ZrPd2O6 (P-31m)

The starting structure is a calculated one from the Alexandria database (agm005709887).

VASP relaxed the cell in HSE06, with PBE PAW potentials (O, Zr_sv, Pd), a 520 eV cutoff, Gaussian smearing of 0.02 eV, 25% exact exchange screened at 0.2 1/Å, and energies, forces and stresses corrected to twice the k-points along each axis by r2SCAN's change. That geometry also served for RPA@r2SCAN (VASP). A copy was also relaxed with r2SCAN (VASP).

Computing times, on virtual CPUs of a shared Intel Xeon server
Method | k-points | One run
HSE06 (VASP) | 3×3×3 | not given
r2SCAN (VASP) | 5×5×5 | not given
MS2 (VASP) | 5×5×5 | not given
mBEEF (VASP) | 5×5×5 | not given
r2SCAN0 (VASP) | 3×3×3 | not given
RPA@r2SCAN (VASP) | n/a | not given
HSE06+BSE (VASP) | 6×6×6 | not given
PBEsol+DMFT (w2dynamics) | 10×10×10 | 9.6 min on 8 CPUs
One run is the wall time to compute the 9-atom cell from scratch, at fixed geometry with those k-points, plus any analysis of its bands, orbitals and charges, which differs between methods. Semilocal runs correct the energies, forces and stresses of HSE06 (VASP) for a coarse k-mesh, and a single run's time leaves them out. The time of a method with +BSE in its name includes its semilocal bands and screening, but not the run whose gap it borrows. The RPA's time for a cell covers about twenty starts of its program, on the primitive cell and several k-meshes, which count as one run. DMFT's k-points and times are for primitive cells, which can have fewer atoms, and one run covers its bands and all the iterations of its loop.

The RPA's numerical error is about 5 meV per atom in a crystal with a clear gap and 15 in one without, or at times three times that, so it doesn't resolve smaller differences. The HSE06 k-mesh is coarse, which can put its gap about 0.1 eV off.

Property | HSE06 | r2SCAN | RPA@r2SCAN
Band gap (eV) | 2.89 | 1.48 | n/a
Formation energy (eV/atom) | −1.369 | −1.546 | −1.418
Volume per atom (Å³) | 11.16 | 11.33 | n/a
Bulk modulus (GPa) | 227 | 217 | n/a
Harmonic-mean electron mass (m_e) | n/a | 0.841 | n/a
Harmonic-mean hole mass (m_e) | n/a | 1.44 | n/a

In HSE06 the conduction edge is mainly Pd d and O p. r2SCAN0 typically makes a semiconductor's gap 0.7 eV too wide. The hybrid r2SCAN0 in the program VASP disagrees on the band gap, giving 3.88 eV. Dynamical mean-field theory (PBEsol+DMFT in w2dynamics; U = 5.2 eV and J = 0.7 eV on Pd d; a static U of 8 eV on O p) describes the paramagnet at 600 K. Such results depend on U and J, and a gap is typically 0.6 eV off. The paramagnet is an insulator, whose states are 42% Pd d just below the gap and 51% just above. It has a gap of about 2.4 eV and no large unscreened d moment. Excitons were added by the Bethe-Salpeter equation (HSE06+BSE, in VASP), on r2SCAN bands moved rigidly to the gap of HSE06. In tests, such excitons' binding energies lay 10 to 90% above those of published calculations. The ions are held still. In a polar crystal their screening weakens the real binding, at times severalfold if it is well under 1 eV. HSE06's gap is often 1 to 3 eV too narrow in a wide-gap crystal, and about 1 eV in a thin film, which puts the excitons too low by as much, and an index up to 15% too high. In HSE06+BSE, the lowest direct exciton's binding energy is 0.40 eV and the lowest bright exciton's energy is 2.56 eV. The binding energy counts from the smallest direct gap, and that exciton is dark or weak.

At 0 K, PBEsol in the program VASP finds no imaginary vibration at the zone centre.

The crystal is trigonal (P-31m). Its primitive cell in extended XYZ format, in Å:
9
Lattice="5.0602 0 0 -2.5301 4.3823 0 0 0 4.5293" pbc="T T T"
O 1.735 0 1.062
O 3.325 0 3.467
O -0.868 1.503 1.062
O -1.662 2.879 3.467
O 1.662 2.879 1.062
O 0.868 1.503 3.467
Zr 0 0 2.265
Pd 0 2.922 0
Pd 2.53 1.461 0